Relaxed structures: ZnIr2Sn2

One point defect at a time was put into ZnIr2Sn2: Ir-on-Zn antisite; C interstitial. The perfect cell has 30 atoms. Its lattice was held, and the atoms relaxed.

ZnIr2Sn2 (P-3m1), relaxed in PBEsol:
{"group": "P-3m1", "cell": {"a": 4.344, "c": 5.48}, "sites": [["Ir", "2d", "1/3", "2/3", 0.8362], ["Sn", "2d", "1/3", "2/3", 0.3396], ["Zn", "1a", 0, 0, 0]]}

A neutral Ir-on-Zn antisite in ZnIr2Sn2 (P-3m1), 30-atom cell, relaxed in r2SCAN:
{"group": "P31m", "cell": {"a": 7.551, "c": 10.985}, "sites": [["Ir", "1a", 0, 0, 0.0258], ["Ir", "3c", 0, 0.3312, 0.583], ["Ir", "3c", 0, 0.3603, 0.0812], ["Ir", "3c", 0, 0.6604, 0.9154], ["Ir", "3c", 0, 0.6748, 0.4141], ["Sn", "3c", 0, 0.3203, 0.8307], ["Sn", "3c", 0, 0.346, 0.3298], ["Sn", "3c", 0, 0.6616, 0.6681], ["Sn", "3c", 0, 0.6922, 0.1673], ["Zn", "1a", 0, 0, 0.5], ["Zn", "2b", "1/3", "2/3", 0.4989], ["Zn", "2b", "1/3", "2/3", 0.997]]}

A neutral Ir-on-Zn antisite in ZnIr2Sn2 (P-3m1), 30-atom cell, relaxed in PBEsol:
{"group": "P31m", "cell": {"a": 7.523, "c": 10.96}, "sites": [["Ir", "1a", 0, 0, 0.9723], ["Ir", "3c", 0, 0.3257, 0.5845], ["Ir", "3c", 0, 0.3376, 0.0826], ["Ir", "3c", 0, 0.6401, 0.921], ["Ir", "3c", 0, 0.6687, 0.4183], ["Sn", "3c", 0, 0.3085, 0.8317], ["Sn", "3c", 0, 0.3382, 0.3312], ["Sn", "3c", 0, 0.6543, 0.6709], ["Sn", "3c", 0, 0.6786, 0.1701], ["Zn", "1a", 0, 0, 0.4999], ["Zn", "2b", "1/3", "2/3", 0.004], ["Zn", "2b", "1/3", "2/3", 0.5013]]}

A neutral C interstitial in ZnIr2Sn2 (P-3m1), 30-atom cell, relaxed in r2SCAN:
{"group": "P31m", "cell": {"a": 7.551, "c": 10.985}, "sites": [["C", "1a", 0, 0, 0.3841], ["Ir", "3c", 0, 0.3388, 0.5778], ["Ir", "3c", 0, 0.3511, 0.08], ["Ir", "3c", 0, 0.6663, 0.9103], ["Ir", "3c", 0, 0.7314, 0.4058], ["Sn", "3c", 0, 0.3325, 0.8282], ["Sn", "3c", 0, 0.3781, 0.3247], ["Sn", "3c", 0, 0.6594, 0.6658], ["Sn", "3c", 0, 0.6925, 0.1594], ["Zn", "1a", 0, 0, 0.5763], ["Zn", "1a", 0, 0, 0.9855], ["Zn", "2b", "1/3", "2/3", 0.5066], ["Zn", "2b", "1/3", "2/3", 0.995]]}

A neutral C interstitial in ZnIr2Sn2 (P-3m1), 30-atom cell, relaxed in PBEsol:
{"group": "P31m", "cell": {"a": 7.523, "c": 10.96}, "sites": [["C", "1a", 0, 0, 0.6148], ["Ir", "3c", 0, 0.2692, 0.5924], ["Ir", "3c", 0, 0.3346, 0.0881], ["Ir", "3c", 0, 0.6489, 0.9213], ["Ir", "3c", 0, 0.6621, 0.4237], ["Sn", "3c", 0, 0.3063, 0.8396], ["Sn", "3c", 0, 0.3418, 0.3338], ["Sn", "3c", 0, 0.6214, 0.6757], ["Sn", "3c", 0, 0.6688, 0.1725], ["Zn", "1a", 0, 0, 0.0139], ["Zn", "1a", 0, 0, 0.4221], ["Zn", "2b", "1/3", "2/3", 0.0051], ["Zn", "2b", "1/3", "2/3", 0.4961]]}
